Computed properties of LiMg3Ag4 (Im-3m)

This crystal was derived from MgAg (Pm-3m) by replacing 25% of the Mg by Li in an ordered pattern.

VASP relaxed the cell in PBE, with PBE PAW potentials (Li_sv, Mg, Ag), a 520 eV cutoff, Gaussian smearing of 0.1 eV. A copy was also relaxed with the machine-learned potential PET-OMat-S.

Computing times, on virtual CPUs of a shared server
Method | k-points | One run
PBE (VASP) | 7×7×7 | 50 s on 1 CPU
PET-OMat-S | n/a | under 1 s on 1 CPU
One run is the wall time to compute the 8-atom cell from scratch, at fixed geometry with those k-points, plus any analysis of its bands, orbitals and charges, which differs between methods.

The density of states is a broadened average over interpolated bands, and can be 20% or more from the value at the Fermi level itself. PBE: This metal's shear constants change too much with the k-mesh or smearing to give.

The crystal is cubic (Im-3m). Its primitive cell in extended XYZ format, in Å:
8
Lattice="3.3031 3.3031 3.3031 -3.3031 3.3031 -3.3031 -3.3031 -3.3031 3.3031" pbc="T T T"
Li 1.652 1.652 1.652
Mg -1.652 1.652 1.652
Mg -1.652 -1.652 1.652
Mg -1.652 1.652 -1.652
Ag 0 0 0
Ag -3.303 0 0
Ag 0 0 3.303
Ag 0 3.303 0

Property | PBE | PET-OMat-S
Formation energy (eV/atom) | −0.249 | −0.250
Volume per atom (Å³) | 18.02 | 18.03
Bulk modulus (GPa) | n/a | 57
Density of states within 0.4 eV of E_F (states/eV per atom) | 0.33 | n/a

It has no band gap in PBE, and the states at the Fermi level are mainly Ag p and Ag d.

At 0 K, PET-OMat-S finds no imaginary vibration in a supercell of 64 atoms.